Relaxed structures: KTlO

In KTlO, a fraction x of the K atoms was replaced by Cs. Every composition used one cell of 12 atoms with 4 of these sites, and the atoms and the lattice relaxed.

KTlO (C2/m), relaxed in r2SCAN (our DFT code):
{"group": "C2/m", "cell": {"a": 12.983, "b": 3.622, "c": 6.254, "beta": 106.83}, "sites": [["K", "4i", 0.1299, 0, 0.3475], ["O", "4i", 0.2496, 0.5, 0.2163], ["Tl", "4i", 0.1379, 0.5, 0.8482]]}

KTlO (started in C2/m), relaxed in vdW-DF2 (SIESTA):
{"group": "P-1", "cell": {"a": 3.827, "b": 6.532, "c": 6.883, "alpha": 107.7, "beta": 106.12, "gamma": 90.01}, "sites": [["K", "2i", 0.1362, 0.3434, 0.272], ["O", "2i", 0.2483, 0.7717, 0.4965], ["Tl", "2i", 0.3669, 0.157, 0.734]]}

CsK3Tl4O4 (P1), relaxed in PBEsol (our DFT code):
12
Lattice="-6.6484 -1.7964 -0.0393 -1.8489 3.6487 6.0356 1.819 3.6433 -6.0414" pbc="T T T"
K -3.706 1.83 -3.972
Cs -0.948 3.654 -2.061
O -3.001 1.796 -1.336
O -2.95 5.522 -1.334
Tl -4.527 -0.028 -0.945
Tl -4.507 3.689 -0.927
Tl -2.198 1.824 0.87
Tl -2.188 5.502 0.884
O -3.773 0.008 1.265
O -3.743 3.667 1.301
K -5.532 1.833 2.068
K -2.995 3.676 3.916

CsKTl2O2 (P-1), relaxed in PBEsol (our DFT code):
{"group": "P-1", "cell": {"a": 7.064, "b": 7.359, "c": 7.36, "alpha": 60.13, "beta": 75.76, "gamma": 68.85}, "sites": [["Cs", "2i", 0.234, 0.6642, 0.6068], ["K", "2i", 0.2771, 0.649, 0.1031], ["O", "2i", 0.4916, 0.2175, 0.2619], ["O", "2i", 0.4956, 0.7877, 0.2261], ["Tl", "2i", 0.2859, 0.1483, 0.0963], ["Tl", "2i", 0.2955, 0.1444, 0.6073]]}

CsKTl2O2 (P-1), relaxed in vdW-DF2 (SIESTA):
{"group": "P-1", "cell": {"a": 7.276, "b": 7.756, "c": 7.778, "alpha": 60.71, "beta": 83.18, "gamma": 68.06}, "sites": [["Cs", "2i", 0.2393, 0.2682, 0.3946], ["K", "2i", 0.2913, 0.7477, 0.9008], ["O", "2i", 0.489, 0.4852, 0.7428], ["O", "2i", 0.494, 0.0115, 0.7699], ["Tl", "2i", 0.2795, 0.2453, 0.9052], ["Tl", "2i", 0.2913, 0.7536, 0.3906]]}

Cs3KTl4O4 (P1), relaxed in PBEsol (our DFT code):
12
Lattice="-6.9665 -1.8446 -0.087 -1.8843 3.7129 6.1679 1.8718 3.7103 -6.1702" pbc="T T T"
K -3.78 1.854 -4.038
Cs -1.039 3.722 -2.115
O -3.152 1.855 -1.369
O -3.128 5.578 -1.348
Tl -4.668 -0.011 -0.97
Tl -4.664 3.734 -0.966
Tl -2.384 1.847 0.851
Tl -2.353 5.592 0.858
O -3.919 -0.031 1.254
O -3.903 3.757 1.251
Cs -5.968 1.862 2.011
Cs -2.917 3.713 4.047

CsTlO (P-1), relaxed in r2SCAN (our DFT code):
{"group": "P-1", "cell": {"a": 3.784, "b": 6.616, "c": 7.387, "alpha": 105.84, "beta": 104.84, "gamma": 90.0}, "sites": [["Cs", "2i", 0.1221, 0.3423, 0.2443], ["O", "2i", 0.2485, 0.7969, 0.4969], ["Tl", "2i", 0.3498, 0.1413, 0.6996]]}

CsTlO (P-1), relaxed in PBEsol (our DFT code):
{"group": "P-1", "cell": {"a": 3.744, "b": 6.526, "c": 7.268, "alpha": 105.72, "beta": 104.92, "gamma": 90.0}, "sites": [["Cs", "2i", 0.1212, 0.3411, 0.2425], ["O", "2i", 0.2487, 0.792, 0.4972], ["Tl", "2i", 0.3511, 0.1432, 0.7021]]}

CsTlO (P-1), relaxed in vdW-DF2 (SIESTA):
{"group": "P-1", "cell": {"a": 4.007, "b": 6.853, "c": 7.528, "alpha": 106.47, "beta": 105.42, "gamma": 90.01}, "sites": [["Cs", "2i", 0.1248, 0.341, 0.2493], ["O", "2i", 0.2488, 0.7833, 0.4977], ["Tl", "2i", 0.3527, 0.1445, 0.7054]]}
